Relaxed structures: Sc4ZrTaCo6

In Sc4ZrTaCo6, every Zr atom was replaced by Ti, Nb or Hf. Each began in the structure of Sc4ZrTaCo6, and the atoms and the lattice relaxed within its symmetry.

Sc4ZrTaCo6 (I4/mmm), spin-polarized, relaxed in HSE12s:
{"group": "I4/mmm", "cell": {"a": 4.555, "c": 19.457}, "sites": [["Co", "4d", 0, 0.5, 0.25], ["Co", "8g", 0, 0.5, 0.0782], ["Sc", "4e", 0, 0, 0.1653], ["Sc", "4e", 0, 0, 0.3322], ["Ta", "2a", 0, 0, 0], ["Zr", "2b", 0, 0, 0.5]]}

Sc4TaTiCo6 (I4/mmm), spin-polarized, relaxed in PBEsol:
{"group": "I4/mmm", "cell": {"a": 4.291, "c": 18.575}, "sites": [["Co", "4d", 0, 0.5, 0.25], ["Co", "8g", 0, 0.5, 0.0739], ["Sc", "4e", 0, 0, 0.1674], ["Sc", "4e", 0, 0, 0.3341], ["Ta", "2a", 0, 0, 0], ["Ti", "2b", 0, 0, 0.5]]}

Sc4TaNbCo6 (I4/mmm), spin-polarized, relaxed in PBEsol:
{"group": "I4/mmm", "cell": {"a": 4.327, "c": 18.63}, "sites": [["Co", "4d", 0, 0.5, 0.25], ["Co", "8g", 0, 0.5, 0.0742], ["Nb", "2b", 0, 0, 0.5], ["Sc", "4e", 0, 0, 0.1674], ["Sc", "4e", 0, 0, 0.3324], ["Ta", "2a", 0, 0, 0]]}

Sc4TaNbCo6 (I4/mmm), spin-polarized, relaxed in HSE12s:
{"group": "I4/mmm", "cell": {"a": 4.493, "c": 19.407}, "sites": [["Co", "4d", 0, 0.5, 0.25], ["Co", "8g", 0, 0.5, 0.0767], ["Nb", "2b", 0, 0, 0.5], ["Sc", "4e", 0, 0, 0.1658], ["Sc", "4e", 0, 0, 0.3339], ["Ta", "2a", 0, 0, 0]]}

Sc4HfTaCo6 (I4/mmm), spin-polarized, relaxed in PBEsol:
{"group": "I4/mmm", "cell": {"a": 4.355, "c": 18.578}, "sites": [["Co", "4d", 0, 0.5, 0.25], ["Co", "8g", 0, 0.5, 0.0767], ["Hf", "2b", 0, 0, 0.5], ["Sc", "4e", 0, 0, 0.1674], ["Sc", "4e", 0, 0, 0.3319], ["Ta", "2a", 0, 0, 0]]}

Sc4HfTaCo6 (I4/mmm), spin-polarized, relaxed in HSE12s:
{"group": "I4/mmm", "cell": {"a": 4.545, "c": 19.43}, "sites": [["Co", "4d", 0, 0.5, 0.25], ["Co", "8g", 0, 0.5, 0.0778], ["Hf", "2b", 0, 0, 0.5], ["Sc", "4e", 0, 0, 0.1653], ["Sc", "4e", 0, 0, 0.3326], ["Ta", "2a", 0, 0, 0]]}

Sc4HfTaCo6 (I4/mmm), spin-polarized, relaxed in HSE06:
{"group": "I4/mmm", "cell": {"a": 4.488, "c": 19.175}, "sites": [["Co", "4d", 0, 0.5, 0.25], ["Co", "8g", 0, 0.5, 0.0773], ["Hf", "2b", 0, 0, 0.5], ["Sc", "4e", 0, 0, 0.1661], ["Sc", "4e", 0, 0, 0.3325], ["Ta", "2a", 0, 0, 0]]}
